Orthorhombic HfMnIr2 from first principles

The starting structure is a calculated one from the Open Quantum Materials Database.

How was it computed?
PBEsol: plane-wave DFT (VASP), gave the structure
MACE-MPA-0: machine-learned potential, relaxed for itself
r2SCAN: meta-GGA DFT (VASP), at the PBEsol geometry
r2SCAN-L: meta-GGA DFT (VASP), at the PBEsol geometry

Computing times, on virtual CPUs of a shared Intel Xeon server
Method | k-points | One run
PBEsol (VASP) | 10×9×5 | not given
r2SCAN (VASP) | 10×9×5 | not given
r2SCAN-L (VASP) | 10×9×5 | not given
MACE-MPA-0 | n/a | under 1 s on 1 CPU
PBEsol+DMFT (w2dynamics) | 16×14×14 | 6.8 min on 8 CPUs
One run is the wall time to compute the 8-atom cell from scratch, at fixed geometry with those k-points, plus any analysis of its bands, orbitals and charges, which differs between methods. DMFT's k-points and times are for primitive cells, which can have fewer atoms, and one run covers its bands and all the iterations of its loop.

To within 0.02 Å, the relaxed crystal has the higher symmetry P4/mmm. In a test of crystals so near a higher symmetry, about one in twenty had stopped over 1 meV per atom short of its minimum. The formation energy's elemental references include antiferromagnetic fcc Mn. r2SCAN-L is an orbital-free form of r2SCAN, which takes the density's Laplacian in place of the kinetic energy density. The density of states is a broadened average over interpolated bands, and can be 20% or more from the value at the Fermi level itself. Bulk HfMnIr2 was computed with one antiparallel order, which can lower its symmetry. At its relaxed geometry under PBEsol, the parallel order ends about 145 meV per magnetic atom higher, and no other order was tried.

Where are the atoms?
Orthorhombic, Pmmm (No. 47), with a = 3.616 Å, b = 4.072 Å, c = 4.086 Å
Mn 1g (0, 1/2, 1/2)
Hf 1a (0, 0, 0)
Ir 1d (1/2, 0, 1/2), 1f (1/2, 1/2, 0)

What is known of its stability?
At 0 K, MACE-MPA-0 finds no imaginary vibration in a supercell of 32 atoms.

What does the calculation predict?
Property | Method and value
Formation energy (eV/atom) | PBEsol gives −0.649, MACE-MPA-0 gives −0.688
Volume per atom (Å³) | PBEsol gives 15.04, MACE-MPA-0 gives 15.43
Bulk modulus (GPa) | MACE-MPA-0 gives 229
Density of states within 0.4 eV of E_F (states/eV per atom) | PBEsol gives 0.54, r2SCAN gives 0.33, r2SCAN-L gives 0.42

It has no band gap in PBEsol, and the states at the Fermi level are mainly Ir d and Mn d. Dynamical mean-field theory (PBEsol+DMFT in w2dynamics; U = 6 eV and J = 0.76 eV on Mn d) describes the paramagnet at 600 K. Such results depend on U and J. The paramagnet is a bad metal, in which d electrons of Mn scatter too strongly to form quasiparticles, so it has no mass enhancement. It has unscreened d moments of up to 3.5 μB.